Relaxed structures: Al2NP

In Al2NP, every Al atom was replaced by B, Ga or In. Each began in the structure of Al2NP, and the atoms and the lattice relaxed within its symmetry.

Ga2NP (P3m1), relaxed in PBEsol (VASP):
{"group": "P3m1", "cell": {"a": 3.503, "c": 5.841}, "sites": [["Ga", "1a", 0, 0, 0.4605], ["Ga", "1b", "1/3", "2/3", 0.0334], ["N", "1a", 0, 0, 0.1259], ["P", "1b", "1/3", "2/3", 0.6302]]}

Ga2NP (P3m1), relaxed in LDA (GPAW):
{"group": "P3m1", "cell": {"a": 3.497, "c": 5.855}, "sites": [["Ga", "1a", 0, 0, 0.4601], ["Ga", "1b", "1/3", "2/3", 0.034], ["N", "1a", 0, 0, 0.124], ["P", "1b", "1/3", "2/3", 0.6319]]}

In2NP (P3m1), relaxed in PBEsol (VASP):
{"group": "P3m1", "cell": {"a": 3.818, "c": 6.378}, "sites": [["In", "1a", 0, 0, 0.4622], ["In", "1b", "1/3", "2/3", 0.0324], ["N", "1a", 0, 0, 0.1229], ["P", "1b", "1/3", "2/3", 0.6325]]}

In2NP (P3m1), relaxed in LDA (GPAW):
{"group": "P3m1", "cell": {"a": 3.773, "c": 6.321}, "sites": [["In", "1a", 0, 0, 0.4614], ["In", "1b", "1/3", "2/3", 0.0324], ["N", "1a", 0, 0, 0.123], ["P", "1b", "1/3", "2/3", 0.6332]]}

Ga2NP (P3m1), held on the lattice of Al2NP, relaxed in PBEsol (VASP):
{"group": "P3m1", "cell": {"a": 3.457, "c": 5.776}, "sites": [["Ga", "1a", 0, 0, 0.4599], ["Ga", "1b", "1/3", "2/3", 0.0337], ["N", "1a", 0, 0, 0.1246], ["P", "1b", "1/3", "2/3", 0.6318]]}

Ga2NP (P3m1), held on the lattice of Al2NP, relaxed in LDA (GPAW):
{"group": "P3m1", "cell": {"a": 3.433, "c": 5.744}, "sites": [["Ga", "1a", 0, 0, 0.4596], ["Ga", "1b", "1/3", "2/3", 0.0348], ["N", "1a", 0, 0, 0.1216], ["P", "1b", "1/3", "2/3", 0.6341]]}
